Pd3GeSe5 (R3)

Pd3GeSe5 was built from Pt3TeSe5 (R3; itself made from PtSe2 by substitution) by replacing Pt by Pd, then replacing Te by Ge.

How was it computed?
We optimised the atoms and lattice with plane-wave r2SCAN in VASP, keeping the symmetry. We then ran the hybrid HSE06 (VASP) on the result. For comparison we relaxed it with PBEsol (VASP) and the machine-learned potential SevenNet-0.

Computing times, on virtual CPUs of a shared Intel Xeon server
Method | k-points | One run
r2SCAN (VASP) | 6×6×6 | not given
r2SCAN (GPAW) | 6×6×6 | 2.4 min on 8 CPUs
PBEsol (VASP) | 6×6×6 | not given
LAK (VASP) | 6×6×6 | not given
r2SCAN-L (VASP) | 6×6×6 | not given
HSE06 (VASP) | 6×6×6 | not given
SevenNet-0 | n/a | under 1 s on 1 CPU
PBEsol+DMFT (w2dynamics) | 6×6×6 | not given
One run is the wall time to compute the 9-atom cell from scratch, at fixed geometry with those k-points, plus any analysis of its bands, orbitals and charges, which differs between methods. HSE06 (VASP) takes its exact exchange from every second k-point along each axis. DMFT's k-points and times are for primitive cells, which can have fewer atoms, and one run covers its bands and all the iterations of its loop.

HSE06 tends to make a metal's bands too wide and its moments too large, so a GGA is often nearer to measurement. The density of states is a broadened average over interpolated bands, and can be 20% or more from the value at the Fermi level itself.

Where are the atoms?
The crystal is trigonal (R3). Its primitive cell in fractional coordinates:
a, b, c = 6.139, 6.139, 6.139 Å; α, β, γ = 64.97°, 64.97°, 64.97°
Se 0.9141 0.2283 0.5945
Se 0.4205 0.4205 0.4205
Se 0.5945 0.9141 0.2283
Se 0.2283 0.5945 0.9141
Se 0.7567 0.7567 0.7567
Ge 0.0812 0.0812 0.0812
Pd 0.3365 0.0026 0.6656
Pd 0.0026 0.6656 0.3365
Pd 0.6656 0.3365 0.0026

What does the calculation predict?
Property | r2SCAN | HSE06 | PBEsol | SevenNet-0
Formation energy (eV/atom) | −0.261 | n/a | −0.297 | −0.304
Volume per atom (Å³) | 20.15 | n/a | 19.00 | 20.28
Bulk modulus (GPa) | n/a | n/a | n/a | 77
Density of states at E_F (states/eV per atom) | 0.34 | 0.26 | 0.37 | n/a

It has no band gap in r2SCAN, and the states at the Fermi level are mainly Se p and Pd d. It has none in HSE06 either. Dynamical mean-field theory (PBEsol+DMFT in w2dynamics; U = 5.1 eV and J = 0.7 eV on Pd d; a static U of 3 eV on Se p) describes the paramagnet at 600 K. Such results depend on U and J, and some true Mott insulators stay metals. The paramagnet is a Fermi liquid. It has a mass enhancement of 1.0 and no large unscreened d moment.

What is known of its stability?
At 0 K, SevenNet-0 finds no imaginary vibration in a supercell of 72 atoms.